Relaxed structures: LuTaO4

In LuTaO4, one O atom in 16 (3-fold site) was replaced by P or S. All runs used one cell of 24 atoms, in which the atoms and the lattice relaxed.

LuTaO4 (C2/c), relaxed in r2SCAN+D3(BJ)-ATM:
{"group": "C2/c", "cell": {"a": 6.907, "b": 10.799, "c": 5.018, "beta": 131.07}, "sites": [["Lu", "4e", 0, 0.1313, 0.75], ["O", "8f", 0.1616, 0.2882, 0.1614], ["O", "8f", 0.2461, 0.4686, 0.7177], ["Ta", "4e", 0, 0.3965, 0.25]]}

P substituting for O (3-fold site) in LuTaO4 (C2/c), 1 in 16, spin-polarized, relaxed in HSE06:
24
Lattice="0.3314 -5.4931 3.6898 -0.0701 5.6506 3.9298 -7.1014 0.254 0.0347" pbc="T T T"
O -2.323 -0.347 0.854
O -6.312 -0.026 0.997
O -6.003 2.477 1.624
P -4.901 -2.458 2.617
O -4.359 0.502 2.639
O -1.205 3.442 2.608
Lu -2.452 -1.288 2.828
Ta -6.272 -0.477 2.897
O -0.859 0.536 2.984
Lu -6.12 4.266 2.992
O -0.47 -2.06 3.224
O -4.014 3.362 3.28
O -2.73 -3.121 4.365
Ta -4.308 -4.109 4.517
O -6.402 2.648 4.533
Lu -0.636 -3.884 4.632
Lu -4.175 1.523 4.65
O -5.945 0.029 4.71
Ta -0.817 1.353 4.815
O -2.503 -0.153 4.858
O -2.192 2.522 5.131
O -0.651 0.673 6.551
Ta -2.299 -0.909 6.718
O -4.133 0.439 6.827

P substituting for O (3-fold site) in LuTaO4 (C2/c), 1 in 16, spin-polarized, relaxed in PBEsol:
24
Lattice="0.2638 -5.4258 3.7015 0.0001 5.5841 3.9415 -6.9755 0.1676 0.0301" pbc="T T T"
Ta -4.431 1.23 0.828
O -2.466 -0.258 0.856
O -6.183 -0.124 0.969
O -5.804 2.329 1.666
O -1.124 3.356 2.589
P -4.855 -2.537 2.682
O -4.245 0.397 2.699
Lu -2.457 -1.286 2.829
Ta -6.15 -0.53 2.891
O -0.877 0.537 2.966
Lu -5.973 4.141 2.975
O -0.479 -2.045 3.238
O -3.9 3.255 3.3
O -2.698 -3.045 4.36
O -6.244 2.55 4.537
Lu -0.61 -3.82 4.64
O -5.891 -0.023 4.738
Lu -4.102 1.475 4.665
Ta -0.769 1.303 4.833
O -2.442 -0.179 4.86
O -2.121 2.521 5.163
O -0.64 0.627 6.601
Ta -2.283 -0.908 6.725
O -4.058 0.373 6.762

P substituting for O (3-fold site) in LuTaO4 (C2/c), 1 in 16, spin-polarized, relaxed in r2SCAN:
24
Lattice="0.3167 -5.4736 3.6835 -0.0649 5.6309 3.9234 -7.094 0.2405 0.0435" pbc="T T T"
O -2.326 -0.343 0.854
O -6.316 -0.036 0.997
O -5.999 2.461 1.635
P -4.894 -2.453 2.614
O -4.339 0.493 2.646
O -1.196 3.408 2.603
Lu -2.457 -1.28 2.828
Ta -6.267 -0.497 2.898
O -0.879 0.534 2.978
Lu -6.12 4.256 2.993
O -0.48 -2.064 3.22
O -4.019 3.331 3.276
O -2.727 -3.101 4.364
Ta -4.306 -4.096 4.519
O -6.392 2.632 4.526
Lu -0.643 -3.877 4.627
Lu -4.178 1.507 4.65
O -5.938 0.015 4.716
Ta -0.822 1.354 4.806
O -2.517 -0.162 4.854
O -2.202 2.524 5.134
O -0.638 0.661 6.539
Ta -2.312 -0.923 6.709
O -4.142 0.43 6.818

P substituting for O (3-fold site) in LuTaO4 (C2/c), 1 in 16, spin-polarized, relaxed in r2SCAN+D3(BJ)-ATM:
24
Lattice="0.3046 -5.4527 3.6804 -0.0532 5.6109 3.9214 -7.0683 0.2254 0.0434" pbc="T T T"
O -2.338 -0.332 0.852
O -6.294 -0.049 0.992
O -5.962 2.434 1.641
P -4.884 -2.462 2.619
O -1.183 3.385 2.601
O -4.316 0.47 2.651
Lu -2.459 -1.276 2.825
Ta -6.245 -0.505 2.894
O -0.882 0.534 2.973
Lu -6.094 4.233 2.989
O -0.481 -2.06 3.216
O -3.999 3.306 3.274
O -2.72 -3.083 4.36
Ta -4.283 -4.098 4.517
O -6.362 2.613 4.524
Lu -0.64 -3.862 4.622
Lu -4.161 1.496 4.646
O -5.926 0.009 4.713
O -2.506 -0.164 4.85
Ta -0.813 1.347 4.803
O -2.189 2.521 5.136
O -0.631 0.65 6.537
Ta -2.309 -0.923 6.703
O -4.126 0.419 6.805

S substituting for O (3-fold site) in LuTaO4 (C2/c), 1 in 16, relaxed in HSE06:
24
Lattice="0.3111 -5.4777 3.7065 0.0132 5.623 3.9242 -7.0861 0.1902 -0.0224" pbc="T T T"
O -2.355 -0.368 0.838
O -6.277 -0.104 0.974
S -4.726 -2.415 2.616
O -4.325 0.501 2.604
O -1.179 3.407 2.585
Ta -6.226 -0.607 2.846
Lu -2.404 -1.316 2.85
Lu -6.11 4.228 2.94
O -0.807 0.472 2.975
O -0.414 -2.125 3.203
O -4.002 3.344 3.261
O -2.652 -3.149 4.422
O -6.398 2.538 4.37
Ta -4.235 -4.116 4.54
Lu -0.606 -3.932 4.648
Lu -4.21 1.518 4.629
O -5.899 -0.06 4.65
Ta -0.786 1.315 4.806
O -2.474 -0.178 4.852
O -2.167 2.48 5.126
O -5.636 -3.036 5.205
O -0.561 0.627 6.546
Ta -2.289 -0.933 6.711
O -4.09 0.456 6.808

S substituting for O (3-fold site) in LuTaO4 (C2/c), 1 in 16, relaxed in PBEsol:
24
Lattice="0.2706 -5.4227 3.7055 0.0432 5.568 3.9228 -7.0066 0.1453 -0.0151" pbc="T T T"
O -2.416 -0.316 0.842
Ta -4.432 1.283 0.838
O -6.206 -0.152 0.962
S -4.704 -2.453 2.633
O -4.252 0.436 2.64
O -1.131 3.339 2.574
Lu -2.418 -1.303 2.847
Ta -6.163 -0.635 2.845
Lu -6.024 4.156 2.935
O -0.826 0.479 2.958
O -0.436 -2.115 3.21
O -3.944 3.264 3.269
O -2.63 -3.085 4.424
O -6.3 2.483 4.374
Lu -0.599 -3.883 4.646
Lu -4.163 1.475 4.633
O -5.858 -0.09 4.668
O -2.45 -0.188 4.844
Ta -0.766 1.291 4.809
O -2.136 2.483 5.14
O -5.565 -3.056 5.229
O -0.553 0.595 6.564
Ta -2.285 -0.936 6.704
O -4.054 0.416 6.768

S substituting for O (3-fold site) in LuTaO4 (C2/c), 1 in 16, relaxed in r2SCAN:
24
Lattice="0.2903 -5.4618 3.7026 0.0214 5.6049 3.9168 -7.0746 0.1712 -0.0109" pbc="T T T"
O -2.36 -0.362 0.836
O -6.281 -0.122 0.981
S -4.727 -2.421 2.614
O -4.295 0.483 2.614
O -1.166 3.375 2.577
Lu -2.42 -1.305 2.85
Ta -6.227 -0.635 2.851
Lu -6.103 4.214 2.943
O -0.827 0.474 2.972
O -0.435 -2.129 3.202
O -4.001 3.309 3.259
O -2.654 -3.13 4.421
O -6.383 2.519 4.37
Ta -4.231 -4.116 4.549
Lu -0.615 -3.926 4.645
Lu -4.206 1.493 4.631
O -5.889 -0.08 4.656
Ta -0.785 1.317 4.801
O -2.491 -0.187 4.851
O -2.173 2.482 5.129
O -5.642 -3.04 5.212
O -0.545 0.613 6.537
Ta -2.306 -0.952 6.702
O -4.103 0.438 6.803

S substituting for O (3-fold site) in LuTaO4 (C2/c), 1 in 16, relaxed in r2SCAN+D3(BJ)-ATM:
24
Lattice="0.2837 -5.4424 3.6994 0.0268 5.5847 3.9125 -7.0542 0.1634 -0.0105" pbc="T T T"
O -2.369 -0.35 0.835
O -6.262 -0.13 0.977
S -4.721 -2.426 2.616
O -4.28 0.468 2.617
O -1.157 3.355 2.574
Lu -2.422 -1.301 2.845
Ta -6.211 -0.639 2.847
Lu -6.083 4.195 2.938
O -0.828 0.474 2.966
O -0.438 -2.125 3.198
O -3.986 3.287 3.256
O -2.648 -3.111 4.419
O -6.359 2.507 4.367
Ta -4.213 -4.112 4.545
Lu -0.612 -3.91 4.641
Lu -4.193 1.482 4.626
O -5.879 -0.084 4.653
O -2.482 -0.188 4.845
Ta -0.779 1.311 4.797
O -2.164 2.479 5.127
O -5.622 -3.038 5.212
O -0.542 0.604 6.534
Ta -2.302 -0.952 6.694
O -4.09 0.429 6.789
